Relaxed structures: YSc2InN4

Biaxial strain was applied to YSc2InN4 in the (010) plane. Positive strain is tensile. Indices refer to the conventional cell of the ordered crystal (Pmmm). On the tetragonal axes of the simpler crystal in which Y and In aren't told apart, (010) is of the type {001}. The atoms and the rest of the lattice relaxed, so that the only stress is the imposed one.

YSc2InN4 (Pmmm), relaxed in TM (VASP):
{"group": "Pmmm", "cell": {"a": 3.296, "b": 4.693, "c": 6.509}, "sites": [["In", "1h", 0.5, 0.5, 0.5], ["N", "1b", 0.5, 0, 0], ["N", "1d", 0.5, 0, 0.5], ["N", "2r", 0, 0.5, 0.2532], ["Sc", "2q", 0, 0, 0.2551], ["Y", "1f", 0.5, 0.5, 0]]}

YSc2InN4 (Pmmm), +0.75% biaxial strain in the (010) plane, relaxed in r2SCAN (VASP):
{"group": "Pmmm", "cell": {"a": 3.321, "b": 4.676, "c": 6.567}, "sites": [["In", "1h", 0.5, 0.5, 0.5], ["N", "1b", 0.5, 0, 0], ["N", "1d", 0.5, 0, 0.5], ["N", "2r", 0, 0.5, 0.2537], ["Sc", "2q", 0, 0, 0.2557], ["Y", "1f", 0.5, 0.5, 0]]}

YSc2InN4 (Pmmm), +0.75% biaxial strain in the (010) plane, relaxed in PBEsol (Quantum ESPRESSO):
{"group": "Pmmm", "cell": {"a": 3.297, "b": 4.644, "c": 6.509}, "sites": [["In", "1h", 0.5, 0.5, 0.5], ["N", "1b", 0.5, 0, 0], ["N", "1d", 0.5, 0, 0.5], ["N", "2r", 0, 0.5, 0.2528], ["Sc", "2q", 0, 0, 0.2555], ["Y", "1f", 0.5, 0.5, 0]]}

YSc2InN4 (Pmmm), +0.75% biaxial strain in the (010) plane, relaxed in TM (VASP):
{"group": "Pmmm", "cell": {"a": 3.321, "b": 4.671, "c": 6.558}, "sites": [["In", "1h", 0.5, 0.5, 0.5], ["N", "1b", 0.5, 0, 0], ["N", "1d", 0.5, 0, 0.5], ["N", "2r", 0, 0.5, 0.2529], ["Sc", "2q", 0, 0, 0.2554], ["Y", "1f", 0.5, 0.5, 0]]}

YSc2InN4 (Pmmm), +1.5% biaxial strain in the (010) plane, relaxed in r2SCAN (VASP):
{"group": "Pmmm", "cell": {"a": 3.345, "b": 4.652, "c": 6.616}, "sites": [["In", "1h", 0.5, 0.5, 0.5], ["N", "1b", 0.5, 0, 0], ["N", "1d", 0.5, 0, 0.5], ["N", "2r", 0, 0.5, 0.2533], ["Sc", "2q", 0, 0, 0.2558], ["Y", "1f", 0.5, 0.5, 0]]}

YSc2InN4 (Pmmm), +1.5% biaxial strain in the (010) plane, relaxed in PBEsol (Quantum ESPRESSO):
{"group": "Pmmm", "cell": {"a": 3.322, "b": 4.622, "c": 6.557}, "sites": [["In", "1h", 0.5, 0.5, 0.5], ["N", "1b", 0.5, 0, 0], ["N", "1d", 0.5, 0, 0.5], ["N", "2r", 0, 0.5, 0.2523], ["Sc", "2q", 0, 0, 0.2555], ["Y", "1f", 0.5, 0.5, 0]]}

YSc2InN4 (Pmmm), +1.5% biaxial strain in the (010) plane, relaxed in TM (VASP):
{"group": "Pmmm", "cell": {"a": 3.345, "b": 4.648, "c": 6.607}, "sites": [["In", "1h", 0.5, 0.5, 0.5], ["N", "1b", 0.5, 0, 0], ["N", "1d", 0.5, 0, 0.5], ["N", "2r", 0, 0.5, 0.2524], ["Sc", "2q", 0, 0, 0.2555], ["Y", "1f", 0.5, 0.5, 0]]}

YSc2InN4 (Pmmm), +2.25% biaxial strain in the (010) plane, relaxed in r2SCAN (VASP):
{"group": "Pmmm", "cell": {"a": 3.37, "b": 4.63, "c": 6.665}, "sites": [["In", "1h", 0.5, 0.5, 0.5], ["N", "1b", 0.5, 0, 0], ["N", "1d", 0.5, 0, 0.5], ["N", "2r", 0, 0.5, 0.2529], ["Sc", "2q", 0, 0, 0.2558], ["Y", "1f", 0.5, 0.5, 0]]}

YSc2InN4 (Pmmm), +2.25% biaxial strain in the (010) plane, relaxed in PBEsol (Quantum ESPRESSO):
{"group": "Pmmm", "cell": {"a": 3.347, "b": 4.599, "c": 6.606}, "sites": [["In", "1h", 0.5, 0.5, 0.5], ["N", "1b", 0.5, 0, 0], ["N", "1d", 0.5, 0, 0.5], ["N", "2r", 0, 0.5, 0.2518], ["Sc", "2q", 0, 0, 0.2556], ["Y", "1f", 0.5, 0.5, 0]]}

YSc2InN4 (Pmmm), +2.25% biaxial strain in the (010) plane, relaxed in TM (VASP):
{"group": "Pmmm", "cell": {"a": 3.37, "b": 4.628, "c": 6.656}, "sites": [["In", "1h", 0.5, 0.5, 0.5], ["N", "1b", 0.5, 0, 0], ["N", "1d", 0.5, 0, 0.5], ["N", "2r", 0, 0.5, 0.2521], ["Sc", "2q", 0, 0, 0.2557], ["Y", "1f", 0.5, 0.5, 0]]}

YSc2InN4 (Pmmm), +2.25% biaxial strain in the (010) plane, other dimensions held, relaxed in r2SCAN (VASP):
{"group": "Pmmm", "cell": {"a": 3.37, "b": 4.701, "c": 6.665}, "sites": [["In", "1h", 0.5, 0.5, 0.5], ["N", "1b", 0.5, 0, 0], ["N", "1d", 0.5, 0, 0.5], ["N", "2r", 0, 0.5, 0.2532], ["Sc", "2q", 0, 0, 0.2558], ["Y", "1f", 0.5, 0.5, 0]]}

YSc2InN4 (Pmmm), +2.25% biaxial strain in the (010) plane, other dimensions held, relaxed in PBEsol (Quantum ESPRESSO):
{"group": "Pmmm", "cell": {"a": 3.347, "b": 4.668, "c": 6.606}, "sites": [["In", "1h", 0.5, 0.5, 0.5], ["N", "1b", 0.5, 0, 0], ["N", "1d", 0.5, 0, 0.5], ["N", "2r", 0, 0.5, 0.2522], ["Sc", "2q", 0, 0, 0.2556], ["Y", "1f", 0.5, 0.5, 0]]}

YSc2InN4 (Pmmm), +2.25% biaxial strain in the (010) plane, other dimensions held, relaxed in TM (VASP):
{"group": "Pmmm", "cell": {"a": 3.37, "b": 4.693, "c": 6.656}, "sites": [["In", "1h", 0.5, 0.5, 0.5], ["N", "1b", 0.5, 0, 0], ["N", "1d", 0.5, 0, 0.5], ["N", "2r", 0, 0.5, 0.2525], ["Sc", "2q", 0, 0, 0.2558], ["Y", "1f", 0.5, 0.5, 0]]}
